Relaxed structures: Ni2CuSn

Films of Ni2CuSn were cut with (010) or (100) faces. Each has the bulk's composition, and bare surfaces. Indices refer to the conventional cell of the ordered crystal (Ama2). On the hexagonal axes of the simpler crystal in which Ni and Cu aren't told apart, (010) is of the type {10-10} and (100) is of the type {0001}. The in-plane lattice was held at the bulk's, and all atoms relaxed.

Ni2CuSn (Ama2), relaxed in PBE (CP2K):
{"group": "Ama2", "cell": {"a": 4.306, "b": 9.448, "c": 5.385}, "sites": [["Cu", "4b", 0.25, 0.0742, 0.2299], ["Ni", "4b", 0.25, 0.078, 0.759], ["Ni", "4b", 0.25, 0.3376, 0.5036], ["Sn", "4b", 0.25, 0.3306, 0.0075]]}

The (010) surface of Ni2CuSn (Ama2), 9.2 Å film, relaxed in PBEsol (Quantum ESPRESSO):
16
Lattice="4.2363 0 0 0 5.2526 0 0 0 20.7385" pbc="T T F"
Sn 1.059 5.208 6.437
Ni 1.059 2.63 6.789
Cu 3.177 1.44 7.266
Ni 3.177 3.905 7.366
Cu 1.059 1.35 8.803
Ni 1.059 3.911 8.829
Ni 3.177 2.597 9.572
Sn 3.177 5.222 9.595
Sn 1.059 2.595 11.143
Ni 1.059 5.223 11.167
Ni 3.177 1.284 11.909
Cu 3.177 3.976 11.936
Ni 1.059 1.278 13.372
Cu 1.059 4.066 13.473
Ni 3.177 0.004 13.949
Sn 3.177 2.582 14.301

The (010) surface of Ni2CuSn (Ama2), 9.2 Å film, relaxed in PBE (CP2K):
16
Lattice="4.3053 0 0 0 5.3863 0 0 0 20.7385" pbc="T T F"
Sn 1.076 5.341 6.318
Ni 1.076 2.71 6.726
Cu 3.229 1.505 7.186
Ni 3.229 3.996 7.316
Cu 1.076 1.383 8.747
Ni 1.076 3.998 8.787
Ni 3.229 2.651 9.536
Sn 3.229 5.348 9.584
Sn 1.076 2.655 11.154
Ni 1.076 5.344 11.203
Ni 3.229 1.305 11.952
Cu 3.229 4.076 11.992
Ni 1.076 1.303 13.422
Cu 1.076 4.198 13.552
Ni 3.229 0.017 14.012
Sn 3.229 2.648 14.421

The (100) surface of Ni2CuSn (Ama2), 8.5 Å film, relaxed in PBE (CP2K):
16
Lattice="5.4378 -0.0026 0 -2.6654 4.6806 0 0 0 19.3549" pbc="T T F"
Sn 2.722 1.537 6.21
Cu -1.385 3.912 6.441
Ni -0.006 1.507 6.558
Ni 1.411 3.897 6.558
Ni 1.358 0.75 8.55
Ni 4.15 0.77 8.577
Cu 2.783 3.248 8.584
Sn 0.08 3.104 8.659
Sn 2.727 1.513 10.696
Ni -0.007 1.502 10.778
Cu -1.441 3.942 10.771
Ni 1.434 3.892 10.805
Ni 1.366 0.772 12.797
Ni 4.145 0.772 12.797
Cu 2.781 3.185 12.914
Sn 0.062 3.121 13.145
